Relaxed structures: SiO2

The crystal structure of SiO2 was changed from P6322 to P6222 or rutile. The composition was held, and the atoms and the lattice relaxed within each structure's symmetry.

SiO2 (P6322), relaxed in SCAN (VASP):
{"group": "P6_322", "cell": {"a": 5.05, "c": 8.542}, "sites": [["O", "2c", "1/3", "2/3", 0.25], ["O", "6g", 0, 0.4178, 0], ["Si", "4f", "1/3", "2/3", 0.0627]]}

SiO2 (P6322), relaxed in PBEsol+D3(BJ) (SIESTA):
{"group": "P6_322", "cell": {"a": 4.853, "c": 8.638}, "sites": [["O", "2c", "1/3", "2/3", 0.25], ["O", "6g", 0, 0.3697, 0], ["Si", "4f", "1/3", "2/3", 0.0632]]}
